Relaxed structures: Sc2InGaSe6

Biaxial strain was applied to Sc2InGaSe6 in the (0001) plane. Positive strain is tensile. The atoms and the rest of the lattice relaxed, so that the only stress is the imposed one.

Sc2InGaSe6 (R3), relaxed in PBEsol (GPAW):
{"group": "R3", "cell": {"a": 6.718, "c": 18.107}, "sites": [["Ga", "3a", 0, 0, 0.3507], ["In", "3a", 0, 0, 0.855], ["Sc", "3a", 0, 0, 0.1511], ["Sc", "3a", 0, 0, 0.6556], ["Se", "9b", 0.0115, 0.7075, 0.2497], ["Se", "9b", 0.0215, 0.3493, 0.4129]]}

Sc2InGaSe6 (R3), +1% biaxial strain in the (0001) plane, relaxed in r2SCAN (VASP):
{"group": "R3", "cell": {"a": 6.836, "c": 18.122}, "sites": [["Ga", "3a", 0, 0, 0.6465], ["In", "3a", 0, 0, 0.1441], ["Sc", "3a", 0, 0, 0.3461], ["Sc", "3a", 0, 0, 0.849], ["Se", "9b", 0.0083, 0.318, 0.2542], ["Se", "9b", 0.0388, 0.6741, 0.4172]]}

Sc2InGaSe6 (R3), +1% biaxial strain in the (0001) plane, relaxed in PBEsol (GPAW):
{"group": "R3", "cell": {"a": 6.785, "c": 17.916}, "sites": [["Ga", "3a", 0, 0, 0.3515], ["In", "3a", 0, 0, 0.856], ["Sc", "3a", 0, 0, 0.1503], ["Sc", "3a", 0, 0, 0.6549], ["Se", "9b", 0.0104, 0.7078, 0.2496], ["Se", "9b", 0.0231, 0.35, 0.4128]]}

Sc2InGaSe6 (R3), +2% biaxial strain in the (0001) plane, relaxed in r2SCAN (VASP):
{"group": "R3", "cell": {"a": 6.903, "c": 17.954}, "sites": [["Ga", "3a", 0, 0, 0.6458], ["In", "3a", 0, 0, 0.1434], ["Sc", "3a", 0, 0, 0.3466], ["Sc", "3a", 0, 0, 0.8493], ["Se", "9b", 0.009, 0.3177, 0.2543], ["Se", "9b", 0.0387, 0.6732, 0.4173]]}

Sc2InGaSe6 (R3), +2% biaxial strain in the (0001) plane, relaxed in PBEsol (GPAW):
{"group": "R3", "cell": {"a": 6.852, "c": 17.726}, "sites": [["Ga", "3a", 0, 0, 0.6477], ["In", "3a", 0, 0, 0.1433], ["Sc", "3a", 0, 0, 0.3458], ["Sc", "3a", 0, 0, 0.8502], ["Se", "9b", 0.0071, 0.3162, 0.2539], ["Se", "9b", 0.0411, 0.6757, 0.4171]]}

Sc2InGaSe6 (R3), +3% biaxial strain in the (0001) plane, relaxed in r2SCAN (VASP):
{"group": "R3", "cell": {"a": 6.971, "c": 17.792}, "sites": [["Ga", "3a", 0, 0, 0.6447], ["In", "3a", 0, 0, 0.1428], ["Sc", "3a", 0, 0, 0.3472], ["Sc", "3a", 0, 0, 0.8494], ["Se", "9b", 0.0095, 0.3172, 0.2545], ["Se", "9b", 0.0385, 0.6721, 0.4175]]}

Sc2InGaSe6 (R3), +3% biaxial strain in the (0001) plane, relaxed in PBEsol (GPAW):
{"group": "R3", "cell": {"a": 6.919, "c": 17.539}, "sites": [["Ga", "3a", 0, 0, 0.6472], ["In", "3a", 0, 0, 0.1427], ["Sc", "3a", 0, 0, 0.3463], ["Sc", "3a", 0, 0, 0.8505], ["Se", "9b", 0.0078, 0.3158, 0.254], ["Se", "9b", 0.0409, 0.6745, 0.4172]]}

Sc2InGaSe6 (R3), +3% biaxial strain in the (0001) plane, other dimensions held, relaxed in r2SCAN (VASP):
{"group": "R3", "cell": {"a": 6.971, "c": 18.291}, "sites": [["Ga", "3a", 0, 0, 0.6431], ["In", "3a", 0, 0, 0.1431], ["Sc", "3a", 0, 0, 0.3469], ["Sc", "3a", 0, 0, 0.8478], ["Se", "9b", 0.0084, 0.3161, 0.2551], ["Se", "9b", 0.0385, 0.6726, 0.4179]]}

Sc2InGaSe6 (R3), +3% biaxial strain in the (0001) plane, other dimensions held, relaxed in PBEsol (GPAW):
{"group": "R3", "cell": {"a": 6.919, "c": 18.106}, "sites": [["Ga", "3a", 0, 0, 0.6475], ["In", "3a", 0, 0, 0.1435], ["Sc", "3a", 0, 0, 0.3453], ["Sc", "3a", 0, 0, 0.8491], ["Se", "9b", 0.0067, 0.3147, 0.2543], ["Se", "9b", 0.0418, 0.6753, 0.4173]]}
